Relaxed structures: HfTe2

Sheets with different numbers of (0001) layers were taken from layered HfTe2, stacked as in the bulk. Each sheet stands free in vacuum, and its atoms and in-plane lattice relaxed.

A sheet of HfTe2 (P-3m1), 2 layers, relaxed in PBE+D3(BJ):
6
Lattice="3.8943 0 0 -1.9471 3.3725 0 0 0 23.145" pbc="T T F"
Te 1.947 1.124 6.464
Hf 0 0 8.266
Te 0 2.248 10.056
Te 1.947 1.124 13.089
Hf 0 0 14.879
Te 0 2.248 16.681

A sheet of HfTe2 (P-3m1), 5 layers, relaxed in PBE+D3(BJ):
15
Lattice="3.8885 0 0 -1.9442 3.3675 0 0 0 42.83" pbc="T T F"
Te 1.944 1.123 6.407
Hf 0 0 8.213
Te 0 2.245 10.005
Te 1.944 1.123 13.025
Hf 0 0 14.82
Te 0 2.245 16.613
Te 1.944 1.123 19.621
Hf 0 0 21.415
Te 0 2.245 23.209
Te 1.944 1.123 26.217
Hf 0 0 28.01
Te 0 2.245 29.805
Te 1.944 1.123 32.825
Hf 0 0 34.617
Te 0 2.245 36.423
